Relaxed structures: La2SiO5

In La2SiO5, one O atom in 40 (site 4 of 5) was replaced by H or Br. All runs used one cell of 64 atoms, in which the atoms and the lattice relaxed.

H substituting for O (site 4 of 5) in La2SiO5 (P21/c), 1 in 40, spin-polarized, relaxed in HSE06:
64
Lattice="7.0601 -0.0382 6.6254 2.3012 -7.5716 -6.6276 2.2278 7.5562 -6.6359" pbc="T T T"
La 4.209 -0.98 -11.727
O 6.434 -0.432 -10.819
O 4.518 1.014 -9.937
Si 6.073 0.624 -9.621
La 2.986 -2.853 -8.383
O 6.236 -0.3 -8.274
La 2.994 4.723 -8.342
O 5.31 -3.256 -7.494
O 5.305 4.335 -7.399
La 8.192 1.141 -7.242
O 7.905 -1.987 -7.015
O 3.418 -0.98 -6.932
O 3.416 -4.788 -6.676
O 3.441 2.699 -6.657
Si 4.98 3.122 -6.361
Si 4.969 -4.389 -6.349
O 10.431 0.913 -6.318
O 6.004 1.906 -6.29
La 5.683 -1.229 -5.995
La 1.85 -0.952 -5.061
O 5.126 -3.547 -4.951
O 7.624 0.241 -4.98
H 5.092 3.774 -4.986
O 4.15 -0.573 -4.218
La 7.045 -5.015 -3.949
La 7.098 2.524 -3.904
O 6.641 5.657 -3.828
O 6.755 -1.855 -3.681
O 2.314 -2.831 -3.563
Si 7.776 -0.623 -3.601
O 2.238 4.736 -3.545
O 2.275 0.988 -3.372
O 9.317 -1.051 -3.274
O 9.303 -4.781 -3.056
Si 3.837 0.579 -3.082
O 4.831 1.841 -3.062
O 9.3 2.777 -2.983
O 4.827 -5.672 -2.87
La 4.589 -2.612 -2.658
La 4.496 5.031 -2.701
O 7.438 0.504 -2.441
O 6.569 -4.098 -1.656
O 4.037 -0.265 -1.694
O 6.465 3.482 -1.701
La 9.735 0.868 -1.543
La 5.916 1.148 -0.627
O 5.664 -1.984 -0.382
O 1.173 -0.828 -0.431
Si 6.661 -3.235 -0.267
Si 6.601 4.328 -0.308
O 8.154 4.741 0.026
O 8.207 -2.82 0.085
O 8.159 0.914 0.318
O 3.649 1.91 0.355
La 3.352 -1.039 0.57
O 6.271 3.199 0.848
O 6.332 -4.359 0.896
O 5.349 0.263 1.632
La 8.634 -4.766 1.788
La 8.586 2.817 1.757
Si 5.447 -0.662 2.981
O 6.979 -1.114 3.331
O 5.09 0.439 4.161
La 7.394 0.923 5.041

H substituting for O (site 4 of 5) in La2SiO5 (P21/c), 1 in 40, spin-polarized, relaxed in PBEsol:
64
Lattice="7.0662 -0.038 6.6537 2.2726 -7.4213 -6.6229 2.2047 7.4139 -6.6383" pbc="T T T"
La 4.165 -0.936 -11.705
O 6.414 -0.437 -10.816
O 4.458 1.001 -9.957
Si 6.025 0.631 -9.619
La 2.98 -2.803 -8.369
O 6.179 -0.292 -8.264
La 2.979 4.627 -8.327
O 5.295 -3.205 -7.488
O 5.298 4.249 -7.4
La 8.147 1.099 -7.22
O 7.881 -1.871 -7.021
O 3.402 -0.949 -6.918
O 3.364 -4.717 -6.678
O 3.39 2.641 -6.651
Si 4.928 -4.333 -6.332
O 10.371 0.892 -6.299
Si 4.941 3.053 -6.335
O 5.946 1.808 -6.222
La 5.65 -1.17 -5.989
La 1.85 -0.924 -5.047
O 7.609 0.242 -4.96
H 5.012 3.783 -4.982
O 5.068 -3.467 -4.942
O 4.151 -0.535 -4.215
La 7.02 -4.88 -3.919
La 7.07 2.508 -3.884
O 6.636 5.469 -3.847
O 6.756 -1.904 -3.69
O 2.307 -2.78 -3.554
Si 7.758 -0.644 -3.586
O 2.252 4.635 -3.549
O 2.227 0.985 -3.366
O 9.315 -1.046 -3.246
Si 3.809 0.612 -3.069
O 9.261 -4.677 -3.027
O 4.775 1.908 -3.037
O 9.265 2.732 -2.971
O 4.78 -5.494 -2.845
La 4.561 -2.587 -2.659
La 4.49 4.888 -2.683
O 7.395 0.48 -2.415
O 4.008 -0.251 -1.685
O 6.471 3.411 -1.674
O 6.55 -4.02 -1.633
La 9.694 0.852 -1.529
La 5.91 1.093 -0.599
O 5.673 -1.855 -0.386
O 1.183 -0.815 -0.395
Si 6.65 -3.134 -0.252
Si 6.598 4.277 -0.285
O 8.213 -2.749 0.106
O 8.162 4.676 0.059
O 8.142 0.889 0.334
O 3.632 1.8 0.395
La 3.369 -0.99 0.572
O 6.297 -4.253 0.922
O 6.245 3.154 0.88
O 5.369 0.265 1.66
La 8.6 -4.665 1.8
La 8.559 2.772 1.77
Si 5.452 -0.685 3
O 6.997 -1.114 3.37
O 5.066 0.41 4.187
La 7.374 0.887 5.053

H substituting for O (site 4 of 5) in La2SiO5 (P21/c), 1 in 40, spin-polarized, relaxed in r2SCAN:
64
Lattice="7.0997 -0.0371 6.6964 2.292 -7.4762 -6.6758 2.2195 7.4612 -6.6843" pbc="T T T"
La 4.202 -0.951 -11.794
O 6.461 -0.402 -10.893
O 4.505 1.008 -10.014
Si 6.068 0.639 -9.689
La 2.988 -2.827 -8.434
La 2.991 4.655 -8.393
O 6.216 -0.291 -8.344
O 5.332 -3.242 -7.541
O 5.333 4.245 -7.453
La 8.201 1.092 -7.278
O 7.944 -1.899 -7.073
O 3.424 -0.963 -6.971
O 3.405 -4.749 -6.724
O 3.426 2.656 -6.696
Si 4.962 -4.359 -6.387
O 10.436 0.898 -6.351
Si 4.979 3.049 -6.402
O 5.971 1.803 -6.299
La 5.685 -1.175 -6.037
La 1.854 -0.931 -5.086
H 5.071 3.744 -5.05
O 5.096 -3.5 -4.998
O 7.657 0.235 -4.983
O 4.178 -0.522 -4.244
La 7.059 -4.914 -3.959
La 7.109 2.526 -3.914
O 6.686 5.517 -3.864
O 6.804 -1.907 -3.718
O 2.322 -2.796 -3.579
Si 7.798 -0.648 -3.614
O 2.253 4.67 -3.563
O 2.262 0.988 -3.385
O 9.35 -1.051 -3.282
O 9.313 -4.717 -3.063
Si 3.835 0.608 -3.093
O 4.796 1.9 -3.06
O 9.31 2.745 -2.997
O 4.8 -5.534 -2.864
La 4.594 -2.61 -2.681
La 4.513 4.925 -2.707
O 7.432 0.463 -2.443
O 4.027 -0.249 -1.713
O 6.51 3.441 -1.674
O 6.601 -4.044 -1.636
La 9.752 0.851 -1.544
La 5.937 1.099 -0.608
O 5.712 -1.891 -0.39
O 1.189 -0.82 -0.417
Si 6.686 -3.165 -0.258
Si 6.632 4.304 -0.289
O 8.191 4.702 0.05
O 8.24 -2.772 0.102
O 8.181 0.9 0.331
O 3.641 1.834 0.389
La 3.378 -1.005 0.579
O 6.325 -4.271 0.916
O 6.273 3.194 0.876
O 5.395 0.255 1.681
La 8.657 -4.699 1.809
La 8.61 2.791 1.784
Si 5.477 -0.684 3.021
O 7.017 -1.116 3.38
O 5.09 0.398 4.209
La 7.42 0.898 5.085

Br substituting for O (site 4 of 5) in La2SiO5 (P21/c), 1 in 40, spin-polarized, relaxed in HSE06:
64
Lattice="7.1743 -0.0052 6.7215 2.3049 -7.4947 -6.7266 2.3041 7.5065 -6.7368" pbc="T T T"
La 4.264 -0.985 -11.813
O 6.579 -0.561 -10.913
O 4.396 -2.785 -10.272
O 4.644 0.925 -10.162
Si 6.199 0.558 -9.758
La 3.097 4.704 -8.605
La 3.035 -2.815 -8.439
O 6.361 -0.239 -8.331
O 3.989 2.556 -7.725
O 5.383 -3.278 -7.535
La 8.38 1.145 -7.325
O 8.068 -1.952 -7.037
O 3.488 -0.939 -7.019
Si 5.282 3.079 -6.991
O 3.44 -4.764 -6.729
Si 5.002 -4.392 -6.387
O 10.612 0.913 -6.391
O 6.332 2.089 -6.404
La 5.775 -1.202 -6.095
La 1.954 -0.899 -5.163
Br 4.162 3.869 -5.171
O 7.684 0.26 -5.12
O 5.178 -3.524 -5.006
O 4.247 -0.431 -4.25
La 7.184 2.75 -3.958
La 7.071 -4.964 -3.948
O 6.914 5.602 -3.91
O 6.837 -1.801 -3.787
O 2.339 -2.766 -3.652
Si 7.847 -0.549 -3.719
O 9.391 -0.974 -3.369
O 2.312 1.013 -3.346
O 9.43 2.868 -3.116
O 9.344 -4.738 -2.979
Si 3.889 0.654 -3.049
O 4.887 -5.68 -2.938
O 4.886 1.899 -2.877
La 4.726 -2.457 -2.74
O 7.5 0.566 -2.548
La 4.756 4.854 -2.514
O 6.605 -3.97 -1.676
O 4.064 -0.246 -1.686
La 9.812 0.854 -1.705
O 6.692 3.446 -1.577
O 3.332 -2.992 -0.862
La 6.074 1.146 -0.663
O 5.86 -1.79 -0.395
Si 6.783 -3.107 -0.284
O 1.193 -0.907 -0.319
Si 6.769 4.29 -0.186
O 8.354 -2.727 0.055
O 8.319 4.669 0.172
O 8.364 1.001 0.292
O 3.639 1.792 0.437
La 3.442 -0.884 0.6
O 6.469 -4.227 0.881
O 6.319 3.173 0.946
O 5.452 0.321 1.699
La 8.716 -4.689 1.804
La 8.51 2.789 1.968
Si 5.589 -0.632 3.03
O 7.147 -1.017 3.37
O 5.201 0.414 4.253
La 7.497 0.898 5.201

Br substituting for O (site 4 of 5) in La2SiO5 (P21/c), 1 in 40, spin-polarized, relaxed in PBEsol:
64
Lattice="7.1003 -0.0014 6.7428 2.2699 -7.4595 -6.74 2.238 7.4243 -6.7091" pbc="T T T"
La 4.196 -0.991 -11.81
O 6.494 -0.514 -10.933
O 4.373 -2.773 -10.269
O 4.524 0.941 -10.107
Si 6.099 0.582 -9.754
La 2.993 4.627 -8.557
La 2.974 -2.828 -8.464
O 6.282 -0.283 -8.353
O 5.316 -3.213 -7.542
O 3.58 2.543 -7.355
La 8.257 1.083 -7.298
O 7.999 -1.868 -6.988
O 3.419 -0.957 -7.017
Si 5.069 2.927 -6.908
O 3.381 -4.749 -6.776
O 6.069 1.802 -6.458
Si 4.944 -4.362 -6.409
O 10.469 0.865 -6.367
La 5.659 -1.15 -6.059
La 1.887 -0.912 -5.15
O 7.576 0.286 -5.053
O 5.094 -3.506 -5.012
Br 4.294 3.905 -4.998
O 4.18 -0.485 -4.251
La 7.022 -4.926 -3.956
La 7.064 2.669 -3.922
O 6.745 -1.862 -3.788
O 6.796 5.48 -3.85
O 2.298 -2.786 -3.677
Si 7.743 -0.595 -3.685
O 9.298 -1.024 -3.355
O 2.267 1 -3.352
O 9.287 2.788 -3.089
O 9.278 -4.727 -3.018
Si 3.841 0.608 -3.042
O 4.818 -5.543 -2.921
O 4.864 1.845 -2.873
La 4.624 -2.546 -2.762
O 7.389 0.503 -2.484
La 4.686 4.945 -2.422
O 6.577 -3.987 -1.678
O 3.992 -0.302 -1.681
La 9.665 0.805 -1.67
O 6.581 3.46 -1.566
O 3.19 -3.121 -0.954
La 5.973 1.163 -0.622
O 5.686 -1.848 -0.371
Si 6.671 -3.127 -0.272
O 1.2 -0.905 -0.331
Si 6.707 4.299 -0.158
O 8.231 -2.719 0.106
O 8.276 4.651 0.178
O 8.204 0.952 0.328
O 3.642 1.795 0.409
La 3.434 -0.943 0.567
O 6.335 -4.275 0.879
O 6.273 3.175 0.979
O 5.377 0.3 1.7
La 8.618 -4.658 1.795
La 8.512 2.778 1.935
Si 5.523 -0.644 3.043
O 7.092 -1.013 3.386
O 5.133 0.419 4.262
La 7.449 0.89 5.186

Br substituting for O (site 4 of 5) in La2SiO5 (P21/c), 1 in 40, spin-polarized, relaxed in r2SCAN:
64
Lattice="7.1763 -0.0075 6.7855 2.2983 -7.4418 -6.7803 2.2816 7.4382 -6.7789" pbc="T T T"
La 4.251 -0.976 -11.895
O 6.577 -0.502 -11.011
O 4.422 -2.762 -10.327
O 4.605 0.933 -10.217
Si 6.171 0.583 -9.832
La 3.043 4.644 -8.646
La 3.024 -2.807 -8.501
O 6.332 -0.263 -8.43
O 3.877 2.528 -7.69
O 5.384 -3.243 -7.579
La 8.364 1.093 -7.367
O 8.101 -1.872 -7.091
O 3.477 -0.931 -7.058
Si 5.24 2.97 -7.027
O 3.43 -4.743 -6.801
O 6.225 1.893 -6.467
Si 4.988 -4.363 -6.44
O 10.587 0.888 -6.427
La 5.745 -1.14 -6.131
La 1.933 -0.892 -5.187
Br 4.227 3.838 -5.165
O 5.125 -3.5 -5.054
O 7.689 0.257 -5.107
O 4.248 -0.415 -4.272
La 7.074 -4.886 -3.976
La 7.143 2.712 -3.974
O 6.893 5.519 -3.941
O 6.848 -1.869 -3.838
O 2.333 -2.757 -3.666
Si 7.837 -0.6 -3.732
O 9.386 -1.017 -3.391
O 2.297 1.011 -3.357
Si 3.873 0.645 -3.052
O 9.394 2.81 -3.136
O 9.338 -4.706 -3.012
O 4.845 -5.559 -2.929
O 4.866 1.894 -2.854
La 4.698 -2.497 -2.776
O 7.461 0.486 -2.537
La 4.732 4.841 -2.504
O 6.627 -3.938 -1.667
O 4.026 -0.278 -1.703
La 9.777 0.818 -1.712
O 6.699 3.437 -1.572
O 3.374 -3.057 -0.868
La 6.058 1.118 -0.644
O 5.868 -1.74 -0.382
Si 6.77 -3.073 -0.273
O 1.208 -0.911 -0.325
Si 6.777 4.289 -0.182
O 8.345 -2.715 0.087
O 8.338 4.639 0.177
O 8.341 0.986 0.311
O 3.64 1.772 0.44
La 3.456 -0.895 0.597
O 6.415 -4.193 0.886
O 6.309 3.193 0.963
O 5.459 0.327 1.733
La 8.705 -4.651 1.819
La 8.523 2.774 1.98
Si 5.582 -0.638 3.055
O 7.144 -1.019 3.394
O 5.182 0.394 4.288
La 7.509 0.881 5.234
